Relaxed structures: Pd8InAl2

One point defect at a time was put into Pd8InAl2: Al vacancy; Pd vacancy (next to 3 Al, 1 In and 9 Pd); Pd vacancy (next to 1 Al, 2 In and 9 Pd). The perfect cell has 33 atoms. Its lattice was held, and the atoms relaxed.

Pd8InAl2 (P-1), relaxed in r2SCAN:
{"group": "P-1", "cell": {"a": 4.077, "b": 6.306, "c": 7.146, "alpha": 108.67, "beta": 106.57, "gamma": 90.0}, "sites": [["Al", "2i", 0.2829, 0.3406, 0.5667], ["In", "1a", 0, 0, 0], ["Pd", "2i", 0.106, 0.4733, 0.2116], ["Pd", "2i", 0.1794, 0.9313, 0.359], ["Pd", "2i", 0.3416, 0.7713, 0.6832], ["Pd", "2i", 0.4587, 0.2715, 0.917]]}

Pd8InAl2 (P-1), relaxed in PBEsol:
{"group": "P-1", "cell": {"a": 4.041, "b": 6.261, "c": 7.114, "alpha": 71.55, "beta": 73.5, "gamma": 90.0}, "sites": [["Al", "2i", 0.2833, 0.3405, 0.4341], ["In", "1a", 0, 0, 0], ["Pd", "2i", 0.1039, 0.4728, 0.7919], ["Pd", "2i", 0.1797, 0.9295, 0.6407], ["Pd", "2i", 0.3432, 0.7741, 0.3136], ["Pd", "2i", 0.4583, 0.2721, 0.0831]]}

A neutral Al vacancy in Pd8InAl2 (P-1), 33-atom cell, relaxed in r2SCAN:
32
Lattice="2.1154 -4.0772 -5.9404 -4.734 2.0386 -5.9506 6.8494 6.1158 0.0102" pbc="T T T"
Pd -0.926 -0.009 -10.538
Pd 3.08 2.045 -10.274
Al 0.533 2.008 -9.848
Pd 4.617 4.08 -9.077
Pd 1.634 -0.039 -8.766
Pd 1.633 4.076 -8.752
Al -1.014 -0.048 -8.004
Al 5.826 2.084 -8.001
Pd 3.246 2.018 -7.565
Pd 3.257 6.143 -7.551
Pd 0.459 -2.043 -7.298
Pd 0.436 2.021 -7.276
Pd 4.725 4.068 -6.371
Pd 4.733 0.009 -6.346
Pd -2.081 2.04 -6.26
In -4.708 2.056 -5.954
In 2.13 -0.025 -5.909
In 2.131 4.085 -5.933
Pd -0.492 -0.012 -5.55
Pd 6.362 2.047 -5.533
Pd -0.474 4.082 -5.534
Pd 3.791 2.032 -4.575
Pd 3.799 6.128 -4.6
Pd 0.959 -2.032 -4.322
Pd 0.938 2.026 -4.349
Al 5.259 4.106 -3.918
Pd 2.576 -0.005 -3.065
Pd 2.559 4.078 -3.127
Pd -0.491 0.043 -2.842
Al 3.709 2.04 -2.008
Pd 1.159 2.032 -1.627
Pd 5.174 4.102 -1.35

A neutral Al vacancy in Pd8InAl2 (P-1), 33-atom cell, relaxed in PBEsol:
32
Lattice="2.0912 -4.0407 -5.9015 -4.7299 2.0204 -5.9294 6.8211 6.0611 0.028" pbc="T T T"
Pd -0.96 -0.012 -10.498
Pd 3.039 2.025 -10.206
Al 0.499 1.994 -9.794
Pd 4.552 4.043 -9.02
Pd 1.624 -0.041 -8.712
Pd 1.628 4.04 -8.693
Al -1.022 -0.053 -7.964
Al 5.791 2.07 -7.943
Pd 3.216 1.999 -7.519
Pd 3.228 6.09 -7.503
Pd 0.459 -2.023 -7.227
Pd 0.429 2.002 -7.218
Pd 4.704 0.009 -6.312
Pd 4.696 4.032 -6.336
Pd -2.082 2.02 -6.239
In 2.107 -0.022 -5.872
In -4.706 2.036 -5.933
In 2.106 4.047 -5.896
Pd -0.51 -0.009 -5.507
Pd 6.313 2.028 -5.471
Pd -0.493 4.043 -5.493
Pd 3.741 2.014 -4.562
Pd 3.761 6.075 -4.579
Pd 0.943 -2.012 -4.29
Pd 0.905 2.009 -4.312
Al 5.221 4.065 -3.883
Pd 2.514 4.041 -3.109
Pd 2.535 -0.004 -3.047
Pd -0.477 0.045 -2.823
Al 3.693 2.023 -1.989
Pd 1.152 2.013 -1.617
Pd 5.166 4.064 -1.309

A neutral Pd vacancy (next to 3 Al, 1 In and 9 Pd) in Pd8InAl2 (P-1), 33-atom cell, relaxed in r2SCAN:
32
Lattice="2.1154 -4.0772 -5.9404 -4.734 2.0386 -5.9506 6.8494 6.1158 0.0102" pbc="T T T"
In 4.237 4.082 -11.798
Pd -0.926 -0.085 -10.466
Pd 3.09 2.062 -10.253
Al 0.534 2.036 -9.856
Pd 1.666 -0.004 -8.755
Pd 1.61 4.091 -8.737
Al -1.087 -0.069 -7.966
Al 5.749 2.095 -7.953
Pd 3.221 2.023 -7.553
Pd 3.229 6.143 -7.532
Pd 0.468 -2.05 -7.309
Pd 0.406 2.013 -7.294
Pd 4.723 4.076 -6.51
Pd 4.71 0.007 -6.336
Pd -2.139 2.029 -6.346
In 2.109 -0.029 -5.928
In 2.123 4.1 -5.944
Pd -0.508 -0.037 -5.532
Pd 6.359 2.065 -5.522
Pd -0.491 4.083 -5.539
Pd 3.81 2.066 -4.607
Pd 3.787 6.181 -4.524
Pd 0.999 -2.057 -4.287
Pd 1.018 2.028 -4.34
Al 5.267 4.098 -3.987
Al -1.466 2.025 -3.947
Pd 2.608 -0.017 -3.131
Pd 2.575 4.098 -3.131
Pd -0.441 -0.009 -2.808
Al 3.717 2.047 -2.036
Pd 1.171 2.029 -1.613
Pd 5.137 4.115 -1.365

A neutral Pd vacancy (next to 3 Al, 1 In and 9 Pd) in Pd8InAl2 (P-1), 33-atom cell, relaxed in PBEsol:
32
Lattice="2.0912 -4.0407 -5.9015 -4.7299 2.0204 -5.9294 6.8211 6.0611 0.028" pbc="T T T"
In 4.189 4.046 -11.716
Pd -0.962 -0.068 -10.438
Pd 3.049 2.044 -10.181
Al 0.505 2.021 -9.801
Pd 1.655 -0.006 -8.699
Pd 1.61 4.054 -8.679
Al -1.1 -0.076 -7.933
Al 5.71 2.081 -7.903
Pd 3.187 2.004 -7.503
Pd 3.197 6.09 -7.481
Pd 0.464 -2.035 -7.242
Pd 0.397 1.995 -7.239
Pd 4.69 4.037 -6.466
Pd 4.681 0.009 -6.302
Pd -2.141 2.013 -6.323
In 2.086 -0.026 -5.888
In 2.097 4.06 -5.904
Pd -0.525 -0.036 -5.497
Pd 6.311 2.045 -5.464
Pd -0.507 4.048 -5.5
Pd 3.764 2.044 -4.585
Pd 3.747 6.112 -4.518
Pd 0.981 -2.038 -4.254
Pd 0.993 2.01 -4.308
Al -1.491 2.007 -3.923
Al 5.232 4.058 -3.946
Pd 2.564 -0.016 -3.104
Pd 2.531 4.06 -3.109
Pd -0.422 -0.006 -2.792
Al 3.702 2.031 -2.013
Pd 1.162 2.01 -1.603
Pd 5.13 4.081 -1.327

A neutral Pd vacancy (next to 1 Al, 2 In and 9 Pd) in Pd8InAl2 (P-1), 33-atom cell, relaxed in r2SCAN:
32
Lattice="2.1154 -4.0772 -5.9404 -4.734 2.0386 -5.9506 6.8494 6.1158 0.0102" pbc="T T T"
Pd -0.922 -0.006 -10.513
Pd 3.097 2.034 -10.268
Al 0.537 2.055 -9.874
Pd 4.677 4.086 -9.053
Pd 1.697 4.072 -8.758
Pd 1.648 0.036 -8.731
Al -1.056 0.031 -7.956
Al 5.811 2.021 -7.97
Pd 3.279 2.036 -7.529
Pd 3.251 6.128 -7.541
Pd 0.429 -2.012 -7.297
Pd 0.439 2.075 -7.311
Pd 4.722 -0.059 -6.362
Pd -2.134 2.071 -6.375
Pd 4.741 4.105 -6.317
In 2.109 -4.04 -5.942
In 2.13 -0.016 -5.943
In 2.136 4.048 -5.921
Pd -0.444 0.087 -5.507
Pd 6.345 2.019 -5.537
Pd -0.443 4.013 -5.478
Pd 3.764 2.015 -4.599
Pd 3.827 6.145 -4.579
Pd 0.939 -2.031 -4.325
Al -1.473 2.053 -3.924
Al 5.234 4.045 -3.885
Pd 2.518 -0.01 -3.155
Pd 2.552 4.08 -3.153
Pd -0.518 -0.029 -2.793
Al 3.663 2.024 -2.008
Pd 1.111 2.031 -1.793
Pd 5.168 4.014 -1.313

A neutral Pd vacancy (next to 1 Al, 2 In and 9 Pd) in Pd8InAl2 (P-1), 33-atom cell, relaxed in PBEsol:
32
Lattice="2.0912 -4.0407 -5.9015 -4.7299 2.0204 -5.9294 6.8211 6.0611 0.028" pbc="T T T"
Pd -0.96 -0.004 -10.475
Pd 3.058 2.019 -10.2
Al 0.504 2.038 -9.818
Pd 4.616 4.05 -8.995
Pd 1.641 0.041 -8.672
Pd 1.689 4.037 -8.698
Al -1.067 0.03 -7.92
Al 5.77 2.003 -7.908
Pd 3.245 2.02 -7.487
Pd 3.22 6.069 -7.489
Pd 0.43 2.056 -7.251
Pd 0.421 -1.997 -7.246
Pd -2.135 2.05 -6.352
Pd 4.687 -0.05 -6.325
Pd 4.704 4.062 -6.284
In 2.086 -4.007 -5.902
In 2.101 -0.005 -5.896
In 2.106 4.006 -5.875
Pd -0.467 0.07 -5.475
Pd 6.3 2.003 -5.476
Pd -0.468 3.99 -5.443
Pd 3.721 1.997 -4.576
Pd 3.789 6.089 -4.554
Pd 0.927 -2.016 -4.294
Al -1.44 2.033 -3.915
Al 5.201 4.007 -3.855
Pd 2.47 -0.009 -3.131
Pd 2.504 4.043 -3.131
Pd -0.496 -0.035 -2.777
Al 3.644 2.007 -1.987
Pd 1.099 2.014 -1.768
Pd 5.157 3.982 -1.277
